Relaxed structures: Sn3SeTe2

Films of Sn3SeTe2 with (11-20) faces were cut to different thicknesses. Each has the bulk's composition, and bare surfaces. Indices refer to the conventional cell of the ordered crystal (P-3m1). The in-plane lattice was held at the bulk's, and all atoms relaxed.

The (11-20) surface of Sn3SeTe2 (P-3m1), 4.4 Å film, relaxed in r2SCAN (VASP):
12
Lattice="10.7976 0 0 0 7.6688 0 0 0 15.1812" pbc="T T F"
Sn 1.714 1.4 6.509
Sn 9.084 6.269 6.509
Te 7.271 1.239 6.644
Sn 5.399 3.834 6.623
Te 3.527 6.43 6.644
Se 0 3.834 7.038
Se 0 0 8.143
Te 3.527 2.595 8.537
Te 7.271 5.073 8.537
Sn 5.399 0 8.558
Sn 9.084 2.435 8.672
Sn 1.714 5.234 8.672

The (11-20) surface of Sn3SeTe2 (P-3m1), 6.5 Å film, relaxed in r2SCAN (VASP):
18
Lattice="10.7976 0 0 0 7.6688 0 0 0 17.3623" pbc="T T F"
Te 7.266 1.26 6.54
Te 3.531 6.409 6.54
Sn 1.659 1.136 6.571
Sn 5.399 3.834 6.564
Sn 9.139 6.532 6.571
Se 0 3.834 6.742
Se 0 0 8.681
Sn 5.399 0 8.681
Te 3.542 2.525 8.681
Sn 9.16 2.675 8.681
Sn 1.637 4.994 8.681
Te 7.256 5.143 8.681
Se 0 3.834 10.621
Sn 1.659 1.136 10.791
Te 7.266 1.26 10.823
Sn 5.399 3.834 10.798
Te 3.531 6.409 10.823
Sn 9.139 6.532 10.791

The (11-20) surface of Sn3SeTe2 (P-3m1), 6.5 Å film, relaxed in PBEsol (VASP):
18
Lattice="10.6556 0 0 0 7.5741 0 0 0 17.3623" pbc="T T F"
Sn 1.579 1.243 6.6
Te 7.164 1.233 6.557
Sn 5.328 3.787 6.568
Te 3.492 6.341 6.557
Sn 9.077 6.331 6.6
Se 0 3.787 6.754
Se 0 0 8.681
Sn 5.328 0 8.681
Te 3.492 2.51 8.681
Sn 8.961 2.557 8.681
Sn 1.695 5.017 8.681
Te 7.164 5.064 8.681
Se 0 3.787 10.609
Sn 1.579 1.243 10.763
Te 7.164 1.233 10.805
Sn 5.328 3.787 10.794
Te 3.492 6.341 10.805
Sn 9.077 6.331 10.763

The (11-20) surface of Sn3SeTe2 (P-3m1), 8.7 Å film, relaxed in r2SCAN (VASP):
24
Lattice="10.7976 0 0 0 7.6688 0 0 0 19.5435" pbc="T T F"
Te 7.304 1.277 6.378
Te 3.494 6.392 6.378
Sn 1.666 1.33 6.506
Sn 5.399 3.834 6.498
Sn 9.132 6.339 6.506
Se 0 3.834 6.67
Se 0 0 8.266
Sn 5.399 0 8.29
Sn 9.094 2.51 8.397
Sn 1.704 5.159 8.397
Te 3.568 2.587 8.464
Te 7.23 5.082 8.464
Te 7.23 1.248 11.079
Sn 1.704 1.324 11.146
Sn 9.094 6.345 11.146
Te 3.568 6.421 11.079
Se 0 3.834 11.278
Sn 5.399 3.834 11.254
Se 0 0 12.873
Sn 5.399 0 13.045
Sn 9.132 2.504 13.038
Sn 1.666 5.164 13.038
Te 3.494 2.558 13.166
Te 7.304 5.111 13.166
